Relaxed structures: BaMgCu2P2

In BaMgCu2P2, every Mg atom was replaced by Zn, Cd, Sn or Hg. Each began in the structure of BaMgCu2P2, and the atoms and the lattice relaxed within its symmetry.

BaMgCu2P2 (P-3m1), relaxed in OFR2 (VASP):
{"group": "P-3m1", "cell": {"a": 4.046, "c": 7.748}, "sites": [["Ba", "1a", 0, 0, 0], ["Cu", "2d", "1/3", "2/3", 0.322], ["Mg", "1b", 0, 0, 0.5], ["P", "2d", "1/3", "2/3", 0.7132]]}

BaZnCu2P2 (P-3m1), unstable to distortion according to a learned potential, relaxed in PBEsol (VASP):
{"group": "P-3m1", "cell": {"a": 4.029, "c": 7.431}, "sites": [["Ba", "1a", 0, 0, 0], ["Cu", "2d", "1/3", "2/3", 0.3607], ["P", "2d", "1/3", "2/3", 0.7154], ["Zn", "1b", 0, 0, 0.5]]}

BaZnCu2P2 (P-3m1), unstable to distortion according to a learned potential, relaxed in OFR2 (VASP):
{"group": "P-3m1", "cell": {"a": 4.037, "c": 7.482}, "sites": [["Ba", "1a", 0, 0, 0], ["Cu", "2d", "1/3", "2/3", 0.359], ["P", "2d", "1/3", "2/3", 0.7162], ["Zn", "1b", 0, 0, 0.5]]}

BaCdCu2P2 (P-3m1), relaxed in PBEsol (VASP):
{"group": "P-3m1", "cell": {"a": 4.066, "c": 7.847}, "sites": [["Ba", "1a", 0, 0, 0], ["Cd", "1b", 0, 0, 0.5], ["Cu", "2d", "1/3", "2/3", 0.3172], ["P", "2d", "1/3", "2/3", 0.7255]]}

BaCdCu2P2 (P-3m1), relaxed in OFR2 (VASP):
{"group": "P-3m1", "cell": {"a": 4.073, "c": 7.943}, "sites": [["Ba", "1a", 0, 0, 0], ["Cd", "1b", 0, 0, 0.5], ["Cu", "2d", "1/3", "2/3", 0.3143], ["P", "2d", "1/3", "2/3", 0.7263]]}

BaSnCu2P2 (P-3m1), relaxed in PBEsol (VASP):
{"group": "P-3m1", "cell": {"a": 4.018, "c": 8.669}, "sites": [["Ba", "1a", 0, 0, 0], ["Cu", "2d", "1/3", "2/3", 0.2865], ["P", "2d", "1/3", "2/3", 0.7404], ["Sn", "1b", 0, 0, 0.5]]}

BaSnCu2P2 (P-3m1), relaxed in OFR2 (VASP):
{"group": "P-3m1", "cell": {"a": 4.038, "c": 8.679}, "sites": [["Ba", "1a", 0, 0, 0], ["Cu", "2d", "1/3", "2/3", 0.2874], ["P", "2d", "1/3", "2/3", 0.7413], ["Sn", "1b", 0, 0, 0.5]]}

BaHgCu2P2 (P-3m1), unstable to distortion according to a learned potential, relaxed in PBEsol (VASP):
{"group": "P-3m1", "cell": {"a": 4.076, "c": 7.902}, "sites": [["Ba", "1a", 0, 0, 0], ["Cu", "2d", "1/3", "2/3", 0.3168], ["Hg", "1b", 0, 0, 0.5], ["P", "2d", "1/3", "2/3", 0.7312]]}

BaHgCu2P2 (P-3m1), unstable to distortion according to a learned potential, relaxed in OFR2 (VASP):
{"group": "P-3m1", "cell": {"a": 4.082, "c": 8.025}, "sites": [["Ba", "1a", 0, 0, 0], ["Cu", "2d", "1/3", "2/3", 0.3147], ["Hg", "1b", 0, 0, 0.5], ["P", "2d", "1/3", "2/3", 0.7332]]}

BaCdCu2P2 (P-3m1), held on the lattice of BaMgCu2P2, relaxed in r2SCAN (VASP):
{"group": "P-3m1", "cell": {"a": 4.067, "c": 7.826}, "sites": [["Ba", "1a", 0, 0, 0], ["Cd", "1b", 0, 0, 0.5], ["Cu", "2d", "1/3", "2/3", 0.3166], ["P", "2d", "1/3", "2/3", 0.7247]]}

BaCdCu2P2 (P-3m1), held on the lattice of BaMgCu2P2, relaxed in PBEsol (VASP):
{"group": "P-3m1", "cell": {"a": 4.045, "c": 7.689}, "sites": [["Ba", "1a", 0, 0, 0], ["Cd", "1b", 0, 0, 0.5], ["Cu", "2d", "1/3", "2/3", 0.3189], ["P", "2d", "1/3", "2/3", 0.726]]}

BaCdCu2P2 (P-3m1), held on the lattice of BaMgCu2P2, relaxed in OFR2 (VASP):
{"group": "P-3m1", "cell": {"a": 4.046, "c": 7.747}, "sites": [["Ba", "1a", 0, 0, 0], ["Cd", "1b", 0, 0, 0.5], ["Cu", "2d", "1/3", "2/3", 0.3162], ["P", "2d", "1/3", "2/3", 0.7268]]}
